Crystal record: Ta2W2CN (P2/m)

The starting structure is that of Ta2N (P-3m1), with half of the N replaced by C and half of the Ta replaced by W in one ordered arrangement.

How was it computed?
The geometry is from r2SCAN (VASP, 520 eV cutoff) under symmetry constraints. Values from the machine-learned potential MACE-MPA-0 follow a separate relaxation.

Computing times, on virtual CPUs of a shared server
Method | k-points | One run
r2SCAN (VASP) | 7×11×7 | not given
r2SCAN (GPAW) | 7×11×7 | 6.9 min on 8 CPUs
MACE-MPA-0 | n/a | under 1 s on 1 CPU
One run is the wall time to compute the 6-atom cell from scratch, at fixed geometry with those k-points, plus any analysis of its bands, orbitals and charges, which differs between methods.

The density of states is a broadened average over interpolated bands, and can be 20% or more from the value at the Fermi level itself. The formation energy's elemental references include diamond-cubic C. The k-mesh alone can make changes of about 3% in the density of states, so its trend here is hardly resolved.

What does the calculation predict?
Method | Formation energy (eV/atom) | Volume per atom (Å³) | Bulk modulus (GPa) | Density of states at E_F (states/eV per atom)
r2SCAN | −0.432 | 12.98 | n/a | 0.43
MACE-MPA-0 | −0.450 | 12.92 | 277 | n/a

It has no band gap in r2SCAN, and the states at the Fermi level are mainly W d and Ta d.

What is known of its stability?
At 0 K, MACE-MPA-0 finds no imaginary vibration in a supercell of 48 atoms.

Where are the atoms?
The crystal is monoclinic, P2/m (No. 10), with a = 4.766 Å, b = 3.066 Å, c = 5.330 Å, β = 90.1°. Its sites are C 1a (0, 0, 0); N 1f (0, 1/2, 1/2); Ta 2m (0.255, 0, 0.335); W 2n (0.741, 1/2, 0.151).